Relaxed structures: BaGaPO

In BaGaPO, every Ba atom was replaced by Ca or Sr. Each began in the structure of BaGaPO, and the atoms and the lattice relaxed within its symmetry.

BaGaPO (P3m1), relaxed in PBEsol (VASP):
{"group": "P3m1", "cell": {"a": 4.003, "c": 6.132}, "sites": [["Ba", "1a", 0, 0, 0.0009], ["Ga", "1b", "1/3", "2/3", 0.4661], ["O", "1b", "1/3", "2/3", 0.161], ["P", "1c", "2/3", "1/3", 0.5958]]}

BaGaPO (P3m1), relaxed in PBEsol+D3(BJ) (GPAW):
{"group": "P3m1", "cell": {"a": 3.991, "c": 6.129}, "sites": [["Ba", "1a", 0, 0, 0.9983], ["Ga", "1b", "1/3", "2/3", 0.4687], ["O", "1b", "1/3", "2/3", 0.1582], ["P", "1c", "2/3", "1/3", 0.5986]]}

BaGaPO (P3m1), relaxed in TM (VASP):
{"group": "P3m1", "cell": {"a": 4.023, "c": 6.137}, "sites": [["Ba", "1a", 0, 0, 0.0014], ["Ga", "1b", "1/3", "2/3", 0.4667], ["O", "1b", "1/3", "2/3", 0.1614], ["P", "1c", "2/3", "1/3", 0.5943]]}

CaGaPO (P3m1), relaxed in r2SCAN (VASP):
{"group": "P3m1", "cell": {"a": 3.776, "c": 5.785}, "sites": [["Ca", "1a", 0, 0, 0.001], ["Ga", "1b", "1/3", "2/3", 0.465], ["O", "1b", "1/3", "2/3", 0.1398], ["P", "1c", "2/3", "1/3", 0.6179]]}

CaGaPO (P3m1), relaxed in PBEsol (VASP):
{"group": "P3m1", "cell": {"a": 3.756, "c": 5.745}, "sites": [["Ca", "1a", 0, 0, 0.0012], ["Ga", "1b", "1/3", "2/3", 0.4647], ["O", "1b", "1/3", "2/3", 0.1372], ["P", "1c", "2/3", "1/3", 0.6208]]}

CaGaPO (P3m1), relaxed in PBEsol+D3(BJ) (GPAW):
{"group": "P3m1", "cell": {"a": 3.743, "c": 5.71}, "sites": [["Ca", "1a", 0, 0, 0.0006], ["Ga", "1b", "1/3", "2/3", 0.466], ["O", "1b", "1/3", "2/3", 0.1312], ["P", "1c", "2/3", "1/3", 0.626]]}

CaGaPO (P3m1), relaxed in TM (VASP):
{"group": "P3m1", "cell": {"a": 3.771, "c": 5.758}, "sites": [["Ca", "1a", 0, 0, 0.9989], ["Ga", "1b", "1/3", "2/3", 0.4646], ["O", "1b", "1/3", "2/3", 0.1383], ["P", "1c", "2/3", "1/3", 0.6219]]}

SrGaPO (P3m1), relaxed in PBEsol (VASP) (doubtful: two programs disagree under PBEsol):
{"group": "P3m1", "cell": {"a": 3.882, "c": 5.921}, "sites": [["Ga", "1b", "1/3", "2/3", 0.4658], ["O", "1b", "1/3", "2/3", 0.1501], ["P", "1c", "2/3", "1/3", 0.609], ["Sr", "1a", 0, 0, 0.9989]]}

SrGaPO (P3m1), relaxed in PBEsol+D3(BJ) (GPAW):
{"group": "P3m1", "cell": {"a": 3.866, "c": 5.884}, "sites": [["Ga", "1b", "1/3", "2/3", 0.4678], ["O", "1b", "1/3", "2/3", 0.1444], ["P", "1c", "2/3", "1/3", 0.6132], ["Sr", "1a", 0, 0, 0.9984]]}

SrGaPO (P3m1), relaxed in TM (VASP):
{"group": "P3m1", "cell": {"a": 3.896, "c": 5.909}, "sites": [["Ga", "1b", "1/3", "2/3", 0.4678], ["O", "1b", "1/3", "2/3", 0.1503], ["P", "1c", "2/3", "1/3", 0.6088], ["Sr", "1a", 0, 0, 0.9969]]}

SrGaPO (P3m1), held on the lattice of BaGaPO, relaxed in r2SCAN (VASP):
{"group": "P3m1", "cell": {"a": 4.028, "c": 6.202}, "sites": [["Ga", "1b", "1/3", "2/3", 0.4614], ["O", "1b", "1/3", "2/3", 0.1553], ["P", "1c", "2/3", "1/3", 0.5976], ["Sr", "1a", 0, 0, 0.0094]]}

SrGaPO (P3m1), held on the lattice of BaGaPO, relaxed in PBEsol (VASP):
{"group": "P3m1", "cell": {"a": 4.003, "c": 6.132}, "sites": [["Ga", "1b", "1/3", "2/3", 0.4618], ["O", "1b", "1/3", "2/3", 0.1527], ["P", "1c", "2/3", "1/3", 0.601], ["Sr", "1a", 0, 0, 0.0083]]}

SrGaPO (P3m1), held on the lattice of BaGaPO, relaxed in PBEsol+D3(BJ) (GPAW):
{"group": "P3m1", "cell": {"a": 3.991, "c": 6.129}, "sites": [["Ga", "1b", "1/3", "2/3", 0.4635], ["O", "1b", "1/3", "2/3", 0.1485], ["P", "1c", "2/3", "1/3", 0.604], ["Sr", "1a", 0, 0, 0.0077]]}

SrGaPO (P3m1), held on the lattice of BaGaPO, relaxed in TM (VASP):
{"group": "P3m1", "cell": {"a": 4.025, "c": 6.108}, "sites": [["Ga", "1b", "1/3", "2/3", 0.4632], ["O", "1b", "1/3", "2/3", 0.1526], ["P", "1c", "2/3", "1/3", 0.602], ["Sr", "1a", 0, 0, 0.006]]}
